Tetragonal Au2ScBO4 from first principles

This crystal was built from Ag2AlBO4 (I-4) by replacing Al by Sc, then replacing Ag by Au.

We optimised the atoms and lattice with plane-wave r2SCAN in our DFT code, keeping the symmetry. For comparison we relaxed it with PBEsol (our DFT code), the machine-learned potential SevenNet-0 and optPBE-vdW (VASP).

Computing times, on virtual CPUs of a shared AMD EPYC server
Method | k-points | One run
r2SCAN (our DFT code) | 10×10×10 | 2.3 min on 1 CPU
r2SCAN (VASP) | 10×10×10 | not given
PBEsol (our DFT code) | 10×10×10 | 62 s on 1 CPU
optPBE-vdW (VASP) | 10×10×10 | not given
r2SCAN (our DFT code, second run) | 10×10×10 | 83 s on 1 CPU
SevenNet-0 | n/a | under 1 s on 1 CPU
One run is the wall time to compute the 8-atom cell from scratch, at fixed geometry with those k-points, plus any analysis of its bands, orbitals and charges, which differs between methods.

A machine-learned potential finds that this structure, once disturbed, distorts and gains at least 68 meV per atom. optPBE-vdW is a nonlocal van der Waals functional whose exchange was fitted to molecular dimers. The density of states is a broadened average over interpolated bands, and can be 20% or more from the value at the Fermi level itself.

The crystal is tetragonal (I-4). Its primitive cell in POSCAR format:
Au2ScBO4
1.0
-2.4022 4.2506 -2.4022
2.4022 4.2506 2.4022
2.4022 -4.2506 -2.4022
B O Sc Au
1 4 1 2
Direct
0.75 0.25 0.5
0.5129 0.94 0.1571
0.06 0.2171 0.5729
0.7829 0.3558 0.8429
0.6442 0.4871 0.4271
0.5 0.5 0
0 0 0
0.25 0.75 0.5

Method | Formation energy (eV/atom) | Volume per atom (Å³) | Density of states at E_F (states/eV per atom) | Highest phonon at Γ (cm⁻¹)
r2SCAN | −1.649 | 12.26 | 0.19 | n/a
PBEsol | −1.540 | 12.03 | 0.25 | 875
SevenNet-0 | −1.550 | 12.77 | n/a | 847
optPBE-vdW | −1.690 | 12.72 | 0.26 | n/a

It has no band gap in r2SCAN, and the states at the Fermi level are mainly Au d and O p.

At 0 K, PBEsol finds it unstable, with imaginary vibration at the zone centre (down to 109i cm⁻¹).